Relaxed structures: RuRh2Co

Films of RuRh2Co with (110) faces were cut to different thicknesses. Each has the bulk's composition, and bare surfaces. The in-plane lattice was held at the bulk's, and all atoms relaxed.

The (110) surface of RuRh2Co (P4/mmm), 3.7 Å film, spin-polarized, relaxed in PBEsol:
8
Lattice="7.2881 0 0 0 3.7458 0 0 0 14.8729" pbc="T T F"
Rh 1.713 0 6.514
Rh 5.575 0 6.514
Co 0 1.873 6.622
Ru 3.644 1.873 6.703
Ru 3.644 0 8.169
Co 0 0 8.251
Rh 1.713 1.873 8.359
Rh 5.575 1.873 8.359

The (110) surface of RuRh2Co (P4/mmm), 3.7 Å film, spin-polarized, relaxed in r2SCAN (doubtful):
8
Lattice="7.3356 0 0 0 3.7851 0 0 0 14.8729" pbc="T T F"
Rh 1.705 0 6.515
Rh 5.63 0 6.515
Co 0 1.893 6.552
Ru 3.668 1.893 6.726
Ru 3.668 0 8.147
Co 0 0 8.321
Rh 1.705 1.893 8.357
Rh 5.63 1.893 8.357

The (110) surface of RuRh2Co (P4/mmm), 5.6 Å film, spin-polarized, relaxed in PBEsol:
12
Lattice="7.2881 0 0 0 3.7458 0 0 0 16.7459" pbc="T T F"
Rh 1.749 0 6.55
Rh 5.539 0 6.55
Co 0 1.873 6.646
Ru 3.644 1.873 6.586
Co 0 0 8.373
Ru 3.644 0 8.373
Rh 1.774 1.873 8.373
Rh 5.514 1.873 8.373
Co 0 1.873 10.1
Rh 1.749 0 10.196
Rh 5.539 0 10.196
Ru 3.644 1.873 10.16

The (110) surface of RuRh2Co (P4/mmm), 5.6 Å film, spin-polarized, relaxed in r2SCAN (doubtful):
12
Lattice="7.3356 0 0 0 3.7851 0 0 0 16.7459" pbc="T T F"
Rh 1.788 0 6.519
Rh 5.548 0 6.519
Co 0 1.893 6.557
Ru 3.668 1.893 6.6
Co 0 0 8.373
Ru 3.668 0 8.373
Rh 1.788 1.893 8.373
Rh 5.548 1.893 8.373
Ru 3.668 1.893 10.146
Rh 1.788 0 10.227
Rh 5.548 0 10.227
Co 0 1.893 10.189

The (110) surface of RuRh2Co (P4/mmm), 7.5 Å film, spin-polarized, relaxed in PBEsol:
16
Lattice="7.2881 0 0 0 3.7458 0 0 0 18.6188" pbc="T T F"
Rh 1.697 0 6.546
Rh 5.591 0 6.546
Ru 3.644 1.873 6.571
Co 0 1.873 6.678
Ru 3.644 0 8.222
Co 0 0 8.381
Rh 1.8 1.873 8.38
Rh 5.488 1.873 8.38
Rh 1.8 0 10.239
Rh 5.488 0 10.239
Co 0 1.873 10.238
Ru 3.644 1.873 10.397
Co 0 0 11.941
Ru 3.644 0 12.048
Rh 1.697 1.873 12.073
Rh 5.591 1.873 12.073

The (110) surface of RuRh2Co (P4/mmm), 7.5 Å film, spin-polarized, relaxed in r2SCAN (doubtful):
16
Lattice="7.3356 0 0 0 3.7851 0 0 0 18.6188" pbc="T T F"
Rh 1.709 0 6.503
Rh 5.627 0 6.503
Co 0 1.893 6.579
Ru 3.668 1.893 6.592
Ru 3.668 0 8.194
Co 0 0 8.378
Rh 1.808 1.893 8.355
Rh 5.528 1.893 8.355
Co 0 1.893 10.241
Rh 1.808 0 10.264
Rh 5.528 0 10.264
Ru 3.668 1.893 10.425
Co 0 0 12.04
Ru 3.668 0 12.027
Rh 1.709 1.893 12.116
Rh 5.627 1.893 12.116
